Relaxed structures: Cr4Al3

In Cr4Al3, one Al atom in 15 (next to 8 Al and 6 Cr) was replaced by Zn or Ga. All runs used one cell of 35 atoms, in which the atoms and the lattice relaxed.

Cr4Al3 (I4/mmm), spin-polarized, relaxed in PBEsol:
{"group": "I4/mmm", "cell": {"a": 2.954, "c": 20.152}, "sites": [["Al", "2a", 0, 0, 0], ["Al", "4e", 0, 0, 0.2929], ["Cr", "4e", 0, 0, 0.1343], ["Cr", "4e", 0, 0, 0.4248]]}

Zn substituting for Al (next to 8 Al and 6 Cr) in Cr4Al3 (I4/mmm), 1 in 15, spin-polarized, relaxed in PBEsol:
{"group": "I4", "cell": {"a": 6.601, "c": 20.152}, "sites": [["Al", "2a", 0, 0, 0.6004], ["Al", "2a", 0, 0, 0.8927], ["Al", "8c", 0.0986, 0.6996, 0.8073], ["Al", "8c", 0.0993, 0.704, 0.3922], ["Al", "8c", 0.0999, 0.7009, 0.0999], ["Cr", "2a", 0, 0, 0.0242], ["Cr", "2a", 0, 0, 0.1767], ["Cr", "2a", 0, 0, 0.4678], ["Cr", "2a", 0, 0, 0.7345], ["Cr", "8c", 0.0995, 0.6995, 0.9655], ["Cr", "8c", 0.0999, 0.6993, 0.6756], ["Cr", "8c", 0.1, 0.6998, 0.5247], ["Cr", "8c", 0.1006, 0.6991, 0.2335], ["Zn", "2a", 0, 0, 0.3093]]}

Ga substituting for Al (next to 8 Al and 6 Cr) in Cr4Al3 (I4/mmm), 1 in 15, spin-polarized, relaxed in PBEsol:
{"group": "I4", "cell": {"a": 6.609, "c": 20.12}, "sites": [["Al", "2a", 0, 0, 0.6001], ["Al", "2a", 0, 0, 0.8933], ["Al", "8c", 0.0973, 0.7008, 0.8073], ["Al", "8c", 0.0997, 0.7014, 0.3925], ["Al", "8c", 0.1, 0.7001, 0.1], ["Cr", "2a", 0, 0, 0.0248], ["Cr", "2a", 0, 0, 0.1754], ["Cr", "2a", 0, 0, 0.4663], ["Cr", "2a", 0, 0, 0.7341], ["Cr", "8c", 0.0999, 0.6999, 0.5248], ["Cr", "8c", 0.1, 0.6998, 0.6753], ["Cr", "8c", 0.1002, 0.7003, 0.2344], ["Cr", "8c", 0.1005, 0.6996, 0.9654], ["Ga", "2a", 0, 0, 0.307]]}
